Relaxed structures: Lu3TaO7

In Lu3TaO7, one Lu atom in 12 (7-fold site) was replaced by Ti, La or Pb. All runs used one cell of 44 atoms, in which the atoms and the lattice relaxed.

Lu3TaO7 (C2221), relaxed in HSE06:
{"group": "C222_1", "cell": {"a": 7.465, "b": 10.347, "c": 7.316}, "sites": [["Lu", "4a", 0.0407, 0, 0], ["Lu", "8c", 0.2325, 0.267, 0.7593], ["O", "4b", 0, 0.1287, 0.25], ["O", "4b", 0, 0.1407, 0.75], ["O", "4b", 0, 0.4287, 0.75], ["O", "8c", 0.1773, 0.3697, 0.047], ["O", "8c", 0.2069, 0.3767, 0.4757], ["Ta", "4a", 0.0026, 0.5, 0]]}

Lu3TaO7 (C2221), relaxed in r2SCAN:
{"group": "C222_1", "cell": {"a": 7.437, "b": 10.326, "c": 7.306}, "sites": [["Lu", "4a", 0.0393, 0, 0], ["Lu", "8c", 0.2321, 0.2675, 0.7595], ["O", "4b", 0, 0.1291, 0.25], ["O", "4b", 0, 0.1404, 0.75], ["O", "4b", 0, 0.4273, 0.75], ["O", "8c", 0.1794, 0.3698, 0.0476], ["O", "8c", 0.2075, 0.3763, 0.475], ["Ta", "4a", 0.0028, 0.5, 0]]}

Lu3TaO7 (C2221), relaxed in r2SCAN+rVV10:
{"group": "C222_1", "cell": {"a": 7.392, "b": 10.295, "c": 7.293}, "sites": [["Lu", "4a", 0.0361, 0, 0], ["Lu", "8c", 0.232, 0.2678, 0.7592], ["O", "4b", 0, 0.1295, 0.25], ["O", "4b", 0, 0.1397, 0.75], ["O", "4b", 0, 0.4269, 0.75], ["O", "8c", 0.1819, 0.3701, 0.0469], ["O", "8c", 0.2076, 0.3762, 0.4745], ["Ta", "4a", 0.0026, 0.5, 0]]}

Ti substituting for Lu (7-fold site) in Lu3TaO7 (C2221), 1 in 12, spin-polarized, relaxed in HSE06:
44
Lattice="-7.3674 0.0315 -0.0018 3.7074 -5.1753 7.3399 3.6636 5.1452 7.3408" pbc="T T T"
Lu -0.295 0.001 0.064
O -3.946 -0.475 1.833
O -2.428 1.436 3.37
O -5.273 1.298 3.538
Lu 0.235 -0.055 3.674
Ta -3.671 0.014 3.669
O -5.206 -1.272 3.9
O -2.314 -1.308 3.852
Lu -1.986 2.415 5.448
O -3.694 -3.821 5.493
Lu -1.725 -2.776 5.458
Lu 1.726 -2.754 5.489
O -0.017 -1.453 5.497
O -3.677 0.737 5.522
O -0.026 1.309 5.503
Lu 1.937 2.39 5.598
O -3.714 3.733 5.557
O -1.3 3.762 6.994
O -2.196 -1.295 7.06
O 2.241 -1.266 7.073
Lu -0.245 -0.075 7.275
Ta -3.669 0.009 7.346
O 1.482 3.876 7.269
O 1.513 -3.858 7.537
O -1.432 -3.831 7.541
O -2.093 1.226 7.595
O 2.462 1.4 7.688
Lu 1.95 -2.372 9.147
Lu -1.644 2.757 9.142
O 3.637 -3.773 9.209
Lu -1.976 -2.486 9.205
O -0.054 -1.3 9.168
O 3.74 -0.811 9.175
O 0.215 1.631 9.179
Ti 1.863 2.6 9.169
O 3.645 3.723 9.17
O 5.289 1.197 10.723
O 2.481 1.428 10.681
Ta 3.703 -0.006 10.992
Lu -0.202 -0.081 11.081
O 2.218 -1.238 11.239
O 5.18 -1.31 11.316
O 3.709 0.715 12.821
Ta 3.64 -0.013 14.676

Ti substituting for Lu (7-fold site) in Lu3TaO7 (C2221), 1 in 12, spin-polarized, relaxed in PBEsol:
44
Lattice="-7.3288 0.0287 -0.0042 3.6885 -5.1647 7.2714 3.6486 5.1215 7.2612" pbc="T T T"
Lu -0.27 0.04 0.088
O -3.963 -0.437 1.809
O -2.424 1.452 3.34
O -5.259 1.289 3.517
Lu 0.248 -0.063 3.632
Ta -3.654 0.011 3.65
O -2.263 -1.31 3.751
O -5.166 -1.288 3.872
O -3.679 -3.817 5.422
Lu -1.725 -2.791 5.362
Lu 1.709 -2.759 5.432
O -0.031 -1.47 5.402
Lu -1.974 2.376 5.379
O -3.681 0.763 5.487
O -0.016 1.284 5.455
Lu 1.927 2.365 5.587
O -3.685 3.701 5.559
O -1.218 3.687 6.88
O -2.18 -1.33 6.953
O 2.125 -1.186 7.024
Lu -0.247 -0.155 7.164
Ta 3.688 -0.031 7.323
O 1.501 3.864 7.266
O -1.526 -3.886 7.439
O 1.506 -3.828 7.448
O -2.041 1.191 7.518
O 2.533 1.448 7.737
Lu -1.635 2.742 9.033
Lu -1.967 -2.532 9.112
Lu 1.931 -2.353 9.06
O -0.082 -1.318 9.079
O 3.764 -0.989 9.087
O 0.255 1.694 9.057
Ti 1.841 2.643 9.066
O 3.685 3.737 9.061
O 3.586 -3.787 9.155
O 2.547 1.473 10.431
O 5.308 1.166 10.598
Ta 3.694 -0.008 10.832
Lu -0.21 -0.181 11.024
O 2.116 -1.164 11.113
O 5.162 -1.33 11.261
O 3.661 0.759 12.665
Ta 3.618 -0.021 14.499

Ti substituting for Lu (7-fold site) in Lu3TaO7 (C2221), 1 in 12, spin-polarized, relaxed in r2SCAN:
44
Lattice="-7.3466 0.0298 -0.0029 3.697 -5.1668 7.3273 3.6554 5.1337 7.3251" pbc="T T T"
Lu -0.278 0.014 0.07
O -3.941 -0.481 1.827
O -2.414 1.438 3.361
O -5.261 1.296 3.526
Lu 0.233 -0.056 3.664
Ta -3.658 0.011 3.661
O -2.285 -1.304 3.837
O -5.189 -1.277 3.901
Lu -1.72 -2.781 5.438
Lu -1.979 2.398 5.434
O -3.683 -3.814 5.475
Lu 1.718 -2.755 5.477
O -0.021 -1.456 5.477
O -3.671 0.748 5.512
O -0.019 1.303 5.496
Lu 1.937 2.38 5.598
O -3.697 3.723 5.561
O -2.188 -1.31 7.036
O -1.285 3.736 6.967
O 2.196 -1.242 7.06
Lu -0.236 -0.098 7.251
Ta -3.66 0.005 7.334
O 1.488 3.869 7.258
O -1.47 -3.848 7.525
O 1.509 -3.841 7.523
O -2.073 1.214 7.582
O 2.479 1.409 7.709
Lu 1.942 -2.361 9.13
O -0.06 -1.305 9.149
Lu -1.642 2.747 9.12
O 3.66 3.725 9.146
O 3.616 -3.769 9.203
Lu -1.977 -2.489 9.187
O 3.738 -0.847 9.159
O 0.223 1.637 9.16
Ti 1.849 2.619 9.153
O 2.497 1.436 10.624
O 5.288 1.188 10.697
Ta 3.691 -0.008 10.967
Lu -0.198 -0.106 11.069
O 2.179 -1.219 11.219
O 5.172 -1.317 11.31
O 3.692 0.731 12.793
Ta 3.629 -0.018 14.643

Ti substituting for Lu (7-fold site) in Lu3TaO7 (C2221), 1 in 12, spin-polarized, relaxed in r2SCAN+rVV10:
44
Lattice="-7.3087 0.0295 -0.0034 3.6782 -5.1515 7.3125 3.6373 5.1178 7.3096" pbc="T T T"
Lu -0.248 0.018 0.063
O -3.921 -0.482 1.822
O -2.38 1.426 3.362
O -5.23 1.293 3.514
Lu 0.208 -0.055 3.656
Ta -3.642 0.011 3.654
O -2.256 -1.301 3.814
O -5.162 -1.276 3.894
Lu -1.71 -2.773 5.424
Lu -1.967 2.385 5.425
O -3.664 -3.797 5.46
Lu 1.707 -2.747 5.468
O -0.023 -1.445 5.464
O -3.653 0.747 5.501
O -0.015 1.303 5.486
Lu 1.931 2.373 5.587
O -3.673 3.719 5.55
O -2.175 -1.311 7.024
O -1.288 3.722 6.958
O 2.163 -1.229 7.051
Lu -0.21 -0.093 7.244
O 1.483 3.854 7.243
Ta -3.639 0.005 7.321
O -1.488 -3.851 7.504
O 1.501 -3.827 7.509
O -2.06 1.21 7.567
O 2.461 1.408 7.695
Lu 1.933 -2.355 9.114
O -0.058 -1.308 9.132
O 3.718 -0.854 9.14
O 0.219 1.613 9.139
Ti 1.836 2.622 9.136
Lu -1.634 2.741 9.1
O 3.64 3.71 9.126
O 3.598 -3.764 9.186
Lu -1.965 -2.481 9.163
O 2.471 1.429 10.599
O 5.258 1.188 10.673
Ta 3.674 -0.009 10.944
Lu -0.177 -0.099 11.038
O 2.156 -1.213 11.196
O 5.148 -1.316 11.287
O 3.671 0.735 12.767
Ta 3.614 -0.02 14.61

La substituting for Lu (7-fold site) in Lu3TaO7 (C2221), 1 in 12, relaxed in HSE06:
44
Lattice="-7.4926 0.0315 0.0112 3.7572 -5.2221 7.35 3.7134 5.1886 7.3486" pbc="T T T"
Ta -3.742 0.014 0.01
O 0.123 -1.217 1.777
O -3.756 -0.682 1.856
O -2.406 1.341 3.329
O -5.29 1.346 3.514
Ta -3.731 0.027 3.705
Lu 0.351 0.057 3.665
O -5.31 -1.236 3.858
O -2.489 -1.331 4.14
Lu 1.717 -2.773 5.409
O -3.813 -3.869 5.502
O -0.012 -1.467 5.539
O -3.748 0.791 5.521
O -0.004 1.351 5.49
Lu -2.001 2.4 5.462
Lu -1.762 -2.783 5.633
Lu 1.999 2.444 5.554
O -3.715 3.739 5.559
O 2.541 -1.478 6.95
O -1.236 3.781 6.995
O 1.553 3.962 7.111
O -2.183 -1.265 7.223
Lu 3.456 -5.135 7.346
Ta 3.712 -0.049 7.325
Lu -0.296 0.034 7.377
O 2.222 1.18 7.545
O -2.247 1.299 7.533
O -1.392 -3.899 7.639
O 1.54 -3.921 7.584
Lu 2.017 -2.435 9.135
Lu -1.771 2.809 9.105
O 3.769 -3.702 9.209
Lu -1.971 -2.412 9.231
O 0.04 -1.373 9.162
O 3.67 -0.69 9.182
O -0.13 1.379 9.283
La 1.784 2.719 9.298
O 4.768 1.48 10.581
O 2.074 1.162 11.036
Lu 0.254 -0.106 11.098
Ta 3.735 -0.032 11.051
O 2.239 -1.364 11.215
O 5.211 -1.255 11.293
O 3.809 0.705 12.876

La substituting for Lu (7-fold site) in Lu3TaO7 (C2221), 1 in 12, relaxed in PBEsol:
44
Lattice="-7.4313 0.0309 0.0113 3.726 -5.189 7.3179 3.6832 5.1572 7.3173" pbc="T T T"
Ta -3.709 0.014 0.018
O 0.124 -1.201 1.762
O -3.724 -0.701 1.851
O -2.363 1.33 3.302
O -5.255 1.352 3.496
Lu 0.341 0.067 3.642
Ta -3.701 0.026 3.693
O -5.283 -1.234 3.834
O -2.463 -1.333 4.145
Lu 1.698 -2.76 5.371
Lu -1.988 2.37 5.43
O -3.788 -3.84 5.473
O -0.01 -1.444 5.52
O -3.725 0.82 5.502
O 0 1.352 5.46
Lu 1.991 2.422 5.537
Lu -1.737 -2.783 5.618
O -3.674 3.725 5.554
O 2.525 -1.488 6.902
O -1.224 3.746 6.945
O 1.554 3.93 7.083
O -2.152 -1.262 7.186
Lu 3.434 -5.094 7.313
Ta 3.686 -0.053 7.295
Lu -0.273 0.046 7.347
O 2.153 1.145 7.519
O -2.214 1.295 7.499
O -1.409 -3.879 7.62
O 1.539 -3.89 7.552
Lu 2.006 -2.408 9.088
O 0.041 -1.365 9.116
O 3.654 -0.723 9.146
Lu -1.749 2.809 9.052
O 3.739 -3.683 9.173
Lu -1.965 -2.375 9.193
O -0.138 1.367 9.265
La 1.782 2.697 9.271
O 4.69 1.494 10.492
Ta 3.701 -0.033 11.011
O 2.033 1.149 11.001
Lu 0.234 -0.117 11.058
O 2.208 -1.366 11.161
O 5.212 -1.225 11.259
O 3.778 0.736 12.823

La substituting for Lu (7-fold site) in Lu3TaO7 (C2221), 1 in 12, relaxed in r2SCAN:
44
Lattice="-7.459 0.0341 0.0117 3.7416 -5.2129 7.3441 3.6944 5.1774 7.3431" pbc="T T T"
Ta -3.723 0.014 0.014
O 0.132 -1.199 1.768
O -3.739 -0.687 1.856
O -2.369 1.331 3.327
O -5.267 1.358 3.505
Ta -3.712 0.028 3.704
Lu 0.341 0.069 3.657
O -5.295 -1.232 3.855
O -2.474 -1.332 4.153
Lu 1.705 -2.766 5.396
O -3.807 -3.857 5.493
O -0.012 -1.455 5.54
O -3.738 0.808 5.519
O -0.001 1.358 5.479
Lu -1.993 2.386 5.459
Lu 1.994 2.438 5.549
Lu -1.751 -2.787 5.633
O -3.69 3.735 5.568
O 2.535 -1.496 6.937
O -1.23 3.762 6.984
O 1.552 3.95 7.099
O -2.167 -1.264 7.213
Lu 3.453 -5.112 7.342
Ta 3.696 -0.057 7.317
Lu -0.27 0.046 7.373
O 2.158 1.141 7.53
O -2.237 1.301 7.531
O -1.415 -3.903 7.631
O 1.536 -3.911 7.59
Lu 2.013 -2.425 9.129
O 0.046 -1.374 9.148
Lu -1.759 2.816 9.092
O 3.756 -3.691 9.204
Lu -1.962 -2.393 9.218
O 3.656 -0.704 9.176
O -0.144 1.371 9.296
La 1.795 2.699 9.299
O 4.699 1.504 10.544
Ta 3.716 -0.035 11.048
O 2.042 1.145 11.045
Lu 0.23 -0.12 11.099
O 2.233 -1.375 11.21
O 5.233 -1.224 11.281
O 3.799 0.719 12.868

La substituting for Lu (7-fold site) in Lu3TaO7 (C2221), 1 in 12, relaxed in r2SCAN+rVV10:
44
Lattice="-7.4161 0.0316 0.0112 3.7189 -5.196 7.3304 3.6752 5.1621 7.3288" pbc="T T T"
Ta -3.699 0.011 0.015
O 0.131 -1.19 1.763
O -3.714 -0.689 1.854
O -2.333 1.318 3.326
O -5.233 1.359 3.493
Lu 0.32 0.075 3.646
Ta -3.691 0.026 3.696
O -5.268 -1.229 3.847
O -2.448 -1.331 4.144
Lu 1.693 -2.757 5.382
Lu -1.98 2.373 5.449
O -3.789 -3.841 5.476
O -0.013 -1.44 5.534
O -3.721 0.81 5.51
O 0.003 1.36 5.466
Lu 1.984 2.431 5.537
Lu -1.742 -2.786 5.621
O -3.662 3.73 5.569
O 2.512 -1.497 6.929
O -1.223 3.744 6.971
O 1.548 3.934 7.084
O -2.155 -1.264 7.194
Lu 3.453 -5.093 7.327
Ta 3.678 -0.059 7.302
Lu -0.242 0.047 7.356
O 2.119 1.122 7.513
O -2.224 1.297 7.52
O -1.434 -3.904 7.613
O 1.528 -3.899 7.578
Lu 2.003 -2.415 9.111
O 0.048 -1.373 9.126
Lu -1.745 2.811 9.073
O 3.736 -3.682 9.19
Lu -1.952 -2.38 9.197
O 3.642 -0.709 9.16
O -0.146 1.36 9.29
La 1.794 2.685 9.282
O 4.653 1.514 10.515
Ta 3.691 -0.034 11.028
O 2.022 1.136 11.026
Lu 0.208 -0.124 11.077
O 2.221 -1.377 11.189
O 5.23 -1.203 11.257
O 3.776 0.724 12.844

Pb substituting for Lu (7-fold site) in Lu3TaO7 (C2221), 1 in 12, spin-polarized, relaxed in HSE06:
44
Lattice="-7.4656 0.0607 0.0011 3.7737 -5.2348 7.3554 3.6897 5.1711 7.3532" pbc="T T T"
O -3.803 -0.579 1.847
O -2.399 1.377 3.35
O -5.301 1.362 3.526
Ta -3.718 0.042 3.7
Lu 0.309 0.029 3.684
O -5.309 -1.213 3.845
O -2.502 -1.293 4.187
Lu 1.744 -2.785 5.413
O 0.013 -1.459 5.546
O -3.747 0.828 5.533
O -0.017 1.339 5.497
Lu -2.004 2.414 5.469
O -3.719 3.757 5.549
Lu -1.735 -2.778 5.607
Lu 1.981 2.422 5.559
O 2.529 -1.465 6.96
O -1.297 3.804 7.015
O 1.492 3.967 7.068
O -2.159 -1.261 7.208
Lu 3.434 -5.174 7.347
Ta -3.728 -0.003 7.333
Lu -0.267 0.005 7.336
Ta 0.025 -5.199 7.358
O -1.369 -3.862 7.619
O 1.556 -3.91 7.567
O 2.252 1.19 7.592
O -2.195 1.293 7.552
Lu 2.031 -2.446 9.141
Lu -1.727 2.837 9.112
O 3.772 3.877 9.142
O 3.764 -3.759 9.206
Lu -1.946 -2.433 9.23
O 0.053 -1.346 9.173
O 3.689 -0.727 9.189
O -0.051 1.434 9.254
Pb 1.8 2.621 9.258
O 4.919 1.4 10.62
Ta 3.781 -0.047 11.047
O 2.134 1.19 10.956
Lu 0.289 -0.116 11.111
O 2.245 -1.342 11.238
O 5.202 -1.308 11.309
O 3.774 0.709 12.864
O -0.069 1.305 12.852

Pb substituting for Lu (7-fold site) in Lu3TaO7 (C2221), 1 in 12, spin-polarized, relaxed in PBEsol:
44
Lattice="-7.4122 0.0573 0.0011 3.7446 -5.2031 7.3255 3.6655 5.1415 7.3224" pbc="T T T"
O -3.761 -0.61 1.843
O -2.363 1.368 3.32
O -5.269 1.363 3.505
Ta -3.691 0.042 3.69
Lu 0.304 0.037 3.663
O -5.282 -1.212 3.824
O -2.47 -1.294 4.19
Lu 1.727 -2.775 5.373
Lu -1.991 2.386 5.439
O 0.018 -1.442 5.527
O -3.723 0.852 5.512
O -0.015 1.341 5.467
Lu 1.976 2.401 5.541
O -3.682 3.74 5.545
Lu -1.712 -2.775 5.594
O 2.529 -1.485 6.907
O -1.279 3.767 6.966
O 1.502 3.933 7.046
O -2.127 -1.258 7.177
Ta 0.023 -5.164 7.334
Lu 3.418 -5.133 7.315
Ta -3.7 -0.01 7.303
Lu -0.247 0.024 7.316
O 1.555 -3.882 7.538
O -2.173 1.292 7.519
O -1.389 -3.847 7.604
O 2.166 1.136 7.551
Lu 2.022 -2.421 9.096
O 0.057 -1.347 9.128
Lu -1.711 2.836 9.063
O 3.761 3.875 9.098
O 3.738 -3.736 9.174
Lu -1.943 -2.395 9.195
O 3.672 -0.753 9.153
O -0.088 1.396 9.246
Pb 1.782 2.622 9.227
O 4.844 1.421 10.542
O 2.095 1.173 10.931
Ta 3.75 -0.046 11.007
Lu 0.271 -0.127 11.068
O 2.217 -1.345 11.188
O 5.211 -1.278 11.272
O 3.752 0.731 12.816
O -0.073 1.299 12.792

Pb substituting for Lu (7-fold site) in Lu3TaO7 (C2221), 1 in 12, spin-polarized, relaxed in r2SCAN:
44
Lattice="-7.4374 0.06 0.0019 3.7583 -5.2245 7.348 3.6754 5.1594 7.3444" pbc="T T T"
O -3.782 -0.595 1.848
O -2.37 1.369 3.342
O -5.281 1.369 3.515
Ta -3.702 0.042 3.699
Lu 0.301 0.037 3.675
O -5.294 -1.211 3.844
O -2.481 -1.295 4.191
Lu 1.733 -2.781 5.398
O 0.014 -1.451 5.543
O -3.735 0.839 5.529
O -0.015 1.345 5.486
Lu -1.996 2.401 5.463
Lu -1.724 -2.78 5.604
Lu 1.978 2.414 5.553
O -3.697 3.751 5.558
O 2.525 -1.482 6.943
O -1.288 3.783 7
O 1.496 3.953 7.057
O -2.145 -1.261 7.196
Lu 3.434 -5.155 7.338
Ta -3.715 -0.009 7.325
Lu -0.245 0.017 7.335
Ta 0.023 -5.187 7.354
O -2.189 1.295 7.549
O -1.394 -3.867 7.615
O 1.553 -3.901 7.567
O 2.187 1.15 7.572
Lu 2.026 -2.437 9.131
Lu -1.722 2.839 9.099
O 3.772 3.886 9.124
O 3.751 -3.747 9.202
Lu -1.943 -2.415 9.217
O 0.057 -1.352 9.157
O 3.679 -0.742 9.18
O -0.077 1.413 9.266
Pb 1.791 2.619 9.252
O 4.869 1.419 10.591
Ta 3.765 -0.048 11.039
O 2.108 1.176 10.956
Lu 0.269 -0.127 11.103
O 2.235 -1.35 11.23
O 5.225 -1.283 11.296
O -0.078 1.303 12.831
O 3.762 0.719 12.854

Pb substituting for Lu (7-fold site) in Lu3TaO7 (C2221), 1 in 12, spin-polarized, relaxed in r2SCAN+rVV10:
44
Lattice="-7.3918 0.058 0.0017 3.7342 -5.2083 7.3358 3.6543 5.1437 7.3311" pbc="T T T"
O -3.755 -0.596 1.845
O -2.335 1.359 3.342
O -5.247 1.368 3.504
Ta -3.68 0.043 3.692
Lu 0.276 0.038 3.668
O -5.263 -1.208 3.838
O -2.448 -1.292 4.172
Lu 1.721 -2.773 5.388
O 0.012 -1.439 5.533
O -3.714 0.837 5.521
O -0.012 1.345 5.476
Lu -1.982 2.389 5.456
Lu 1.968 2.407 5.542
Lu -1.715 -2.778 5.59
O -3.669 3.744 5.558
O 2.495 -1.478 6.938
O -1.284 3.766 6.991
O 1.491 3.938 7.044
O -2.132 -1.262 7.176
Ta 0.024 -5.172 7.341
Lu 3.435 -5.135 7.327
Ta -3.69 -0.012 7.314
Lu -0.217 0.019 7.323
O -2.176 1.291 7.54
O -1.415 -3.869 7.596
O 1.543 -3.887 7.556
O 2.15 1.136 7.557
Lu 2.014 -2.426 9.116
O 0.057 -1.353 9.137
Lu -1.709 2.834 9.083
O 3.745 3.872 9.109
O 3.727 -3.742 9.188
Lu -1.933 -2.404 9.197
O 3.665 -0.75 9.166
Pb 1.779 2.615 9.237
O -0.081 1.4 9.259
O 4.837 1.422 10.572
O 2.091 1.169 10.931
Ta 3.74 -0.048 11.021
Lu 0.245 -0.131 11.082
O 2.221 -1.351 11.212
O 5.221 -1.265 11.274
O 3.737 0.722 12.832
O -0.079 1.303 12.803
